Crystal record: Sr5CaNb2O8 (I4/mmm)

Sr5CaNb2O8 was modelled from Ca3VO4 (Pm-3m; itself made from Mg3VO4 by substitution) by replacing V by Nb, then replacing 83.3% of the Ca by Sr in an ordered pattern.

How was it computed?
We optimised the atoms and lattice with plane-wave PBEsol, keeping the symmetry. For comparison we relaxed it with the machine-learned potential SevenNet-l3i5 and r2SCAN.

Computing times, on virtual CPUs of a shared Intel Xeon (Granite Rapids) server
Method | k-points | One run
PBEsol | 7×7×7 | 49 s on 1 CPU
r2SCAN | 7×7×7 | 95 s on 1 CPU
SevenNet-l3i5 | n/a | under 1 s on 1 CPU
One run is the wall time to compute the 16-atom cell from scratch, at fixed geometry with those k-points, plus any analysis of its bands, orbitals and charges, which differs between methods.

A machine-learned potential finds that this structure, once disturbed, distorts and gains at least 153 meV per atom. The density of states is a broadened average over interpolated bands, and can be 20% or more from the value at the Fermi level itself.

Where are the atoms?
The crystal is tetragonal, I4/mmm (No. 139), with a = 6.877 Å, c = 9.709 Å. Its sites are O 8h (0.243, 0.243, 0), 4e (0, 0, 0.243), 4d (0, 1/2, 1/4); Sr 8f (1/4, 1/4, 1/4), 2b (0, 0, 1/2); Ca 2a (0, 0, 0); Nb 4c (0, 1/2, 0).

What does the calculation predict?
Property | PBEsol | SevenNet-l3i5 | r2SCAN
Formation energy (eV/atom) | −2.268 | −2.105 | −2.390
Volume per atom (Å³) | 14.35 | 15.30 | 14.76
Density of states within 0.4 eV of E_F (states/eV per atom) | 0.46 | n/a | 0.49

It has no band gap in PBEsol, and the states at the Fermi level are mainly Nb d.

What is known of its stability?
At 0 K, PBEsol finds a vibration that is very soft or unstable.